Relaxed structures: MnCo3Al2

In MnCo3Al2, a fraction x of the Mn atoms was replaced by V. Every composition used one cell of 12 atoms with 2 of these sites, and the atoms and the lattice relaxed.

MnVCo6Al4 (I4/mmm), spin-polarized, relaxed in PBEsol:
{"group": "I4/mmm", "cell": {"a": 3.977, "c": 17.189}, "sites": [["Al", "4e", 0, 0, 0.1677], ["Al", "4e", 0, 0, 0.3337], ["Co", "4d", 0, 0.5, 0.25], ["Co", "8g", 0, 0.5, 0.081], ["Mn", "2b", 0, 0, 0.5], ["V", "2a", 0, 0, 0]]}

VCo3Al2 (P4/mmm), spin-polarized, relaxed in r2SCAN:
{"group": "P4/mmm", "cell": {"a": 2.845, "c": 8.62}, "sites": [["Al", "2g", 0, 0, 0.3357], ["Co", "1d", 0.5, 0.5, 0.5], ["Co", "2h", 0.5, 0.5, 0.1611], ["V", "1a", 0, 0, 0]]}
